Computed properties of AgBCl5 (P4/n)

This crystal was derived from AgBF5 (P4/n) by replacing F by Cl.

Method
VASP relaxed the cell in r2SCAN, with PBE PAW potentials (B, Cl, Ag), a 520 eV cutoff, Gaussian smearing of 0.1 eV. That geometry also served for the hybrid HSE06 (VASP). A copy was also relaxed with PBEsol (VASP).

Computing times, on virtual CPUs of a shared Intel Xeon server
Method | k-points | One run
r2SCAN (VASP) | 4×4×6 | 4.3 min on 4 CPUs
PBEsol (VASP) | 4×4×6 | 3.7 min on 2 CPUs
r2SCAN+D3(BJ) (VASP) | 4×4×6 | 9 min on 2 CPUs
HSE06 (VASP) | 4×4×6 | 11 min on 16 CPUs
One run is the wall time to compute the 14-atom cell from scratch, at fixed geometry with those k-points, plus any analysis of its bands, orbitals and charges, which differs between methods. HSE06 (VASP) takes its exact exchange from every second k-point along each axis.

A machine-learned potential finds that this structure, once disturbed, distorts and gains at least 11 meV per atom. Optical values are for the mean permittivity over polarisations, from direct transitions, broadened by 0.1 eV or more, and lack excitons, local fields and phonons. They have a k-mesh of their own (6×6×8), which can leave them a few per cent off. Free electrons have Gaussian fillings of 0.2 eV here, and an assumed damping of 0.1 eV. In tests on transparent crystals, the index at 589 nm was typically 11% too high in PBEsol and 6% too high in r2SCAN. In tests on known metals, the reflectance of orange or red light was typically 5 points off, but up to 30 in coloured ones such as copper and gold. In tests on known crystals, the index and extinction at 193 nm were typically 0.1 off, and at times 0.6. HSE06 tends to make a metal's bands too wide and its moments too large, so a GGA is often nearer to measurement. The density of states is a broadened average over interpolated bands, and can be 20% or more from the value at the Fermi level itself.

Properties
Formation energy (eV/atom): r2SCAN gives −0.771, PBEsol gives −0.670
Volume per atom (Å³): r2SCAN gives 22.21, PBEsol gives 21.54
Reflectance at 589 nm (%): r2SCAN gives 8.3, PBEsol gives 8.7
Refractive index at 589 nm: r2SCAN gives 1.67, PBEsol gives 1.74
Extinction coefficient at 193 nm: r2SCAN gives 0.21, PBEsol gives 0.37
Density of states within 0.4 eV of E_F (states/eV per atom): r2SCAN gives 0.51, HSE06 gives 0.11, PBEsol gives 0.53

It has no band gap in r2SCAN, and the states at the Fermi level are mainly Cl p and Ag d. It has none in HSE06 either. With 5×5×9 k-points in place of 4×4×6, r2SCAN gives a density of states within 0.4 eV of E_F of 0.59 states/eV per atom.

Structure
The crystal is tetragonal, P4/n (No. 85, origin choice 1), with a = 7.964 Å, c = 4.902 Å. Its sites are B 2a (0, 0, 0); Cl 2c (0, 1/2, 0.339), 8g (0.172, 0.080, 0.219); Ag 2c (1/2, 0, 0.156).